Crystal record: LaInS2 (R-3m)

This crystal was derived from ScInS2 (R-3m) by replacing Sc by La.

How was it computed?
PBEsol: plane-wave DFT (VASP), gave the structure
HSE06: hybrid DFT (VASP), relaxed for itself
PET-OMAD-S: machine-learned potential, relaxed for itself

Computing times, on virtual CPUs of a shared Intel Xeon server
Method | k-points | One run
PBEsol (VASP) | 9×9×9 | not given
r2SCAN (VASP) | 9×9×9 | not given
TASK (GPAW) | 9×9×9 | 23 min on 2 CPUs
HSE06 (VASP) | 4×4×4 | not given
HSE03 (VASP) | 4×4×4 | not given
PET-OMAD-S | n/a | under 1 s on 1 CPU
One run is the wall time to compute the 4-atom cell from scratch, at fixed geometry with those k-points, plus any analysis of its bands, orbitals and charges, which differs between methods. Semilocal runs correct the energies, forces and stresses of HSE06 (VASP) and HSE03 (VASP) for a coarse k-mesh, and a single run's time leaves them out.

The formation energy's elemental references include the S8 molecule. The thermal expansion is from quasi-harmonic theory to first order, for the perfect crystal. Against 85 measured crystals, PBEsol's mean coefficient was typically 8% off in insulators and 12% in metals, mostly too low, and one time in ten a quarter off or more. The phonons were computed in supercells, with k-meshes of their own. The HSE06 k-mesh is coarse, which can put its gap about 0.1 eV off.

Where are the atoms?
The crystal is trigonal, R-3m (No. 166, hexagonal axes), with a = 4.187 Å, c = 21.834 Å. Its sites are S 6c (0, 0, 0.2628); La 3a (0, 0, 0); In 3b (0, 0, 1/2).

What is known of its stability?
At 0 K, PBEsol finds no imaginary vibration at the zone centre, though PET-OMAD-S finds a vibration that is very soft or unstable.

What does the calculation predict?
Property | Method and value
Band gap (eV) | PBEsol gives 1.28, HSE06 gives 2.18
Formation energy (eV/atom) | PBEsol gives −1.408, HSE06 gives −1.559, PET-OMAD-S gives −1.344
Volume per atom (Å³) | PBEsol gives 27.62, HSE06 gives 29.04, PET-OMAD-S gives 27.12
Mean linear thermal expansion coefficient at 300 K (10⁻⁶/K) | PBEsol gives 18.7

In PBEsol the gap is indirect; the valence edge is mainly S p and In s; the conduction edge is mainly La d.